Relaxed structures: Ga2Te5

In Ga2Te5, a fraction x of the Te atoms was replaced by S. Every composition used one cell of 7 atoms with 5 of these sites, and the atoms and the lattice relaxed.

Ga2Te5 (C2/m), relaxed in r2SCAN+rVV10:
{"group": "C2/m", "cell": {"a": 13.343, "b": 4.179, "c": 9.927, "beta": 126.06}, "sites": [["Ga", "4i", 0.1227, 0.5, 0.4049], ["Te", "2a", 0, 0, 0], ["Te", "4i", 0.0917, 0.5, 0.8771], ["Te", "4i", 0.182, 0, 0.6088]]}

Ga2Te4S (C2/m), unstable to distortion according to a learned potential, relaxed in rVV10:
{"group": "C2/m", "cell": {"a": 13.233, "b": 4.111, "c": 9.6, "beta": 124.96}, "sites": [["Ga", "4i", 0.1184, 0.5, 0.3945], ["S", "2a", 0, 0, 0], ["Te", "4i", 0.094, 0.5, 0.9028], ["Te", "4i", 0.1766, 0, 0.6134]]}

Ga2Te4S (C2/m), unstable to distortion according to a learned potential, relaxed in HSE06+D3(BJ):
{"group": "C2/m", "cell": {"a": 12.767, "b": 3.949, "c": 9.221, "beta": 124.64}, "sites": [["Ga", "4i", 0.1189, 0.5, 0.3952], ["S", "2a", 0, 0, 0], ["Te", "4i", 0.0947, 0.5, 0.9027], ["Te", "4i", 0.1774, 0, 0.6185]]}

Ga2Te2S3 (C2/m), unstable to distortion according to a learned potential, relaxed in r2SCAN+D3(BJ):
{"group": "C2/m", "cell": {"a": 13.032, "b": 3.76, "c": 9.036, "beta": 125.37}, "sites": [["Ga", "4i", 0.1317, 0.5, 0.4147], ["S", "2a", 0, 0, 0], ["S", "4i", 0.195, 0, 0.6044], ["Te", "4i", 0.0869, 0.5, 0.8801]]}

Ga2Te2S3 (C2/m), unstable to distortion according to a learned potential, relaxed in rVV10:
{"group": "C2/m", "cell": {"a": 12.921, "b": 3.839, "c": 9.073, "beta": 124.64}, "sites": [["Ga", "4i", 0.1287, 0.5, 0.4156], ["S", "2a", 0, 0, 0], ["S", "4i", 0.1938, 0, 0.6069], ["Te", "4i", 0.0926, 0.5, 0.8829]]}

Ga2Te2S3 (C2/m), unstable to distortion according to a learned potential, relaxed in HSE06+D3(BJ):
{"group": "C2/m", "cell": {"a": 12.692, "b": 3.704, "c": 8.756, "beta": 124.89}, "sites": [["Ga", "4i", 0.1297, 0.5, 0.4161], ["S", "2a", 0, 0, 0], ["S", "4i", 0.1963, 0, 0.6123], ["Te", "4i", 0.0922, 0.5, 0.8836]]}

Ga2TeS4 (C2/m), relaxed in r2SCAN+D3(BJ):
{"group": "C2/m", "cell": {"a": 11.88, "b": 3.725, "c": 9.113, "beta": 125.42}, "sites": [["Ga", "4i", 0.1204, 0.5, 0.4005], ["S", "4i", 0.0813, 0.5, 0.8661], ["S", "4i", 0.1756, 0, 0.5855], ["Te", "2a", 0, 0, 0]]}

Ga2TeS4 (C2/m), relaxed in rVV10:
{"group": "C2/m", "cell": {"a": 11.848, "b": 3.793, "c": 9.205, "beta": 124.93}, "sites": [["Ga", "4i", 0.1179, 0.5, 0.4018], ["S", "4i", 0.0846, 0.5, 0.8667], ["S", "4i", 0.1752, 0, 0.5882], ["Te", "2a", 0, 0, 0]]}

Ga2TeS4 (C2/m), relaxed in HSE06+D3(BJ):
{"group": "C2/m", "cell": {"a": 11.623, "b": 3.696, "c": 8.83, "beta": 125.17}, "sites": [["Ga", "4i", 0.1185, 0.5, 0.4015], ["S", "4i", 0.0875, 0.5, 0.8703], ["S", "4i", 0.1773, 0, 0.5928], ["Te", "2a", 0, 0, 0]]}

Ga2S5 (C2/m), unstable to distortion according to a learned potential, relaxed in r2SCAN+rVV10:
{"group": "C2/m", "cell": {"a": 11.939, "b": 3.557, "c": 8.625, "beta": 125.61}, "sites": [["Ga", "4i", 0.1195, 0.5, 0.3919], ["S", "2a", 0, 0, 0], ["S", "4i", 0.0803, 0.5, 0.8917], ["S", "4i", 0.1776, 0, 0.5964]]}
